Relaxed structures: Cu2Te

One point defect at a time was put into Cu2Te: Te-on-Cu antisite (11-fold site); Cu interstitial; Te interstitial. The perfect cell has 24 atoms. Its lattice was held, and the atoms relaxed.

A neutral Te-on-Cu antisite (11-fold site) in Cu2Te (C2/m), 24-atom cell, relaxed in r2SCAN+D3(BJ):
24
Lattice="0 -7.7841 0 7.7761 0 0.0786 -1.2445 -3.8921 7.2877" pbc="T T T"
Te 5.259 -3.892 1.308
Te 1.253 -5.809 1.377
Te 1.253 -1.975 1.377
Te 5.254 -7.784 1.454
Cu 3.699 -5.8 2.322
Cu 3.699 -1.984 2.322
Cu -0.267 -3.892 2.408
Cu -0.17 -7.784 2.523
Cu 2.157 -3.892 3.025
Cu 6.04 -5.857 3.236
Cu 6.04 -1.927 3.236
Cu 4.571 -3.892 3.826
Te 2.046 -7.784 3.96
Cu 4.568 -7.784 3.992
Cu 0.521 -9.927 4.109
Cu 0.521 -5.642 4.109
Cu 2.942 -10.113 4.817
Cu 2.942 -5.455 4.817
Cu 6.761 -7.784 4.99
Cu 6.733 -3.892 4.952
Te 5.22 -9.76 5.821
Te 5.22 -5.808 5.821
Te 1.278 -3.892 6.001
Te 0.84 -7.784 6.595

A neutral Te-on-Cu antisite (11-fold site) in Cu2Te (C2/m), 24-atom cell, relaxed in rVV10:
24
Lattice="0 -7.929 0 7.9626 0 0.0561 -1.297 -3.9645 7.4493" pbc="T T T"
Te 5.401 -3.965 1.234
Te 5.377 -7.929 1.45
Te 1.287 -5.956 1.41
Te 1.287 -1.973 1.41
Cu 3.8 -5.912 2.348
Cu 3.8 -2.017 2.348
Cu -0.305 -3.965 2.456
Cu -0.187 -7.929 2.631
Cu 2.21 -3.965 3
Cu 6.195 -5.976 3.306
Cu 6.195 -1.953 3.306
Cu 4.705 -3.965 3.803
Cu 4.678 -7.929 4.035
Te 2.1 -7.929 4.131
Cu 0.541 -10.142 4.198
Cu 0.541 -5.716 4.198
Cu 2.998 -10.43 4.899
Cu 2.998 -5.428 4.899
Cu 6.864 -3.965 5.043
Cu 6.885 -7.929 5.112
Te 5.29 -9.95 5.942
Te 5.29 -5.908 5.942
Te 1.238 -3.965 6.194
Te 0.801 -7.929 6.77

A neutral Cu interstitial in Cu2Te (C2/m), 24-atom cell, relaxed in r2SCAN+D3(BJ):
25
Lattice="0 -7.7841 0 7.7761 0 0.0786 -1.2445 -3.8921 7.2877" pbc="T T T"
Te 5.115 -7.784 1.52
Te 1.247 -5.853 1.472
Te 5.142 -3.892 1.522
Te 1.247 -1.932 1.472
Cu -0.275 -7.784 2.416
Cu 3.614 -5.847 2.475
Cu -0.284 -3.892 2.476
Cu 3.614 -1.937 2.475
Cu 2.075 -7.784 3.303
Cu 5.956 -5.857 3.313
Cu 2.089 -3.892 3.251
Cu 5.956 -1.927 3.313
Cu 0.529 -9.749 4.049
Cu 0.529 -5.819 4.049
Cu 4.396 -7.784 4.111
Cu 4.409 -3.892 4.061
Cu 2.871 -9.738 4.888
Cu 6.769 -7.784 4.884
Cu 2.871 -5.83 4.888
Cu 6.76 -3.892 4.945
Te 1.342 -7.784 5.842
Te 1.369 -3.892 5.842
Te 5.238 -9.745 5.891
Te 5.238 -5.824 5.891
Cu 6.51 -7.784 7.363

A neutral Te interstitial in Cu2Te (C2/m), 24-atom cell, relaxed in r2SCAN+D3(BJ):
25
Lattice="0 -7.7841 0 7.7761 0 0.0786 -1.2445 -3.8921 7.2877" pbc="T T T"
Cu 0.553 -3.892 0.283
Te 4.238 -3.892 1.269
Te 1.421 -6.121 1.458
Te 1.421 -1.663 1.458
Te 5.285 -7.784 1.679
Te 6.782 -3.892 2.458
Cu 3.688 -5.975 2.606
Cu 3.688 -1.809 2.606
Cu -0.209 -7.784 2.66
Cu 2.18 -3.892 3.09
Cu 2.162 -7.784 3.425
Cu 5.958 -9.579 3.625
Cu 5.958 -5.989 3.625
Cu 0.638 -9.806 3.992
Cu 0.638 -5.762 3.992
Cu 4.427 -3.892 4.123
Cu 4.413 -7.784 4.351
Cu 2.937 -9.752 4.978
Cu 2.937 -5.817 4.978
Cu 6.734 -3.892 5.144
Cu 6.778 -7.784 5.16
Te 1.42 -3.892 5.77
Te 1.37 -7.784 5.879
Te 5.245 -9.718 6.15
Te 5.245 -5.851 6.15

A neutral Te interstitial in Cu2Te (C2/m), 24-atom cell, relaxed in rVV10:
25
Lattice="0 -7.929 0 7.9626 0 0.0561 -1.297 -3.9645 7.4493" pbc="T T T"
Cu 0.538 -3.965 0.27
Te 4.355 -3.965 1.258
Te 1.45 -6.24 1.461
Te 1.45 -1.689 1.461
Te 5.41 -7.929 1.676
Te 6.961 -3.965 2.502
Cu 3.775 -6.086 2.638
Cu 3.775 -1.843 2.638
Cu -0.23 -7.929 2.731
Cu 2.235 -3.965 3.162
Cu 2.203 -7.929 3.494
Cu 6.091 -9.763 3.703
Cu 6.091 -6.095 3.703
Cu 0.644 -10.004 4.067
Cu 0.644 -5.854 4.067
Cu 4.536 -3.965 4.189
Cu 4.502 -7.929 4.427
Cu 2.994 -9.954 5.056
Cu 2.994 -5.904 5.056
Cu 6.921 -7.929 5.253
Cu 6.874 -3.965 5.269
Te 1.424 -3.965 5.93
Te 1.381 -7.929 6.008
Te 5.335 -9.899 6.293
Te 5.335 -5.959 6.293
